Relaxed structures: TaNbSe5

Hydrostatic pressure was applied to TaNbSe5. The atoms and the lattice relaxed at each pressure.

TaNbSe5 (Amm2), unstable to distortion according to a learned potential, relaxed in PBEsol (VASP):
{"group": "Amm2", "cell": {"a": 4.959, "b": 5.103, "c": 15.26}, "sites": [["Nb", "2a", 0, 0, 0.161], ["Se", "2a", 0, 0, 0.334], ["Se", "2a", 0, 0, 0.6673], ["Se", "2a", 0, 0, 0.9997], ["Se", "2b", 0.5, 0, 0.1651], ["Se", "2b", 0.5, 0, 0.8339], ["Ta", "2a", 0, 0, 0.8389]]}

TaNbSe5 (started in Amm2), at 0.5 GPa, relaxed in PBEsol (VASP):
{"group": "Pm", "cell": {"a": 5.096, "b": 4.948, "c": 8.013, "beta": 108.5}, "sites": [["Nb", "1a", 0.3393, 0, 0.1774], ["Se", "1a", 0.1648, 0, 0.8303], ["Se", "1a", 0.5003, 0, 0.5007], ["Se", "1a", 0.834, 0, 0.1671], ["Se", "1b", 0.3344, 0.5, 0.1683], ["Se", "1b", 0.6662, 0.5, 0.8329], ["Ta", "1a", 0.661, 0, 0.8232]]}

TaNbSe5 (started in Amm2), at 1 GPa, relaxed in PBEsol (VASP):
{"group": "Pm", "cell": {"a": 5.081, "b": 4.942, "c": 7.982, "beta": 108.54}, "sites": [["Nb", "1a", 0.162, 0, 0.8235], ["Se", "1a", 0.3356, 0, 0.1715], ["Se", "1a", 0.6656, 0, 0.831], ["Se", "1a", 0.9997, 0, 0.4994], ["Se", "1b", 0.1662, 0.5, 0.8322], ["Se", "1b", 0.8332, 0.5, 0.1665], ["Ta", "1a", 0.8377, 0, 0.176]]}

TaNbSe5 (started in Amm2), at 1.5 GPa, relaxed in PBEsol (VASP):
{"group": "Pm", "cell": {"a": 5.07, "b": 4.934, "c": 7.952, "beta": 108.58}, "sites": [["Nb", "1a", 0.1624, 0, 0.8243], ["Se", "1a", 0.3365, 0, 0.1733], ["Se", "1a", 0.6647, 0, 0.8292], ["Se", "1a", 0.9998, 0, 0.4994], ["Se", "1b", 0.1667, 0.5, 0.833], ["Se", "1b", 0.8328, 0.5, 0.1658], ["Ta", "1a", 0.8373, 0, 0.1751]]}
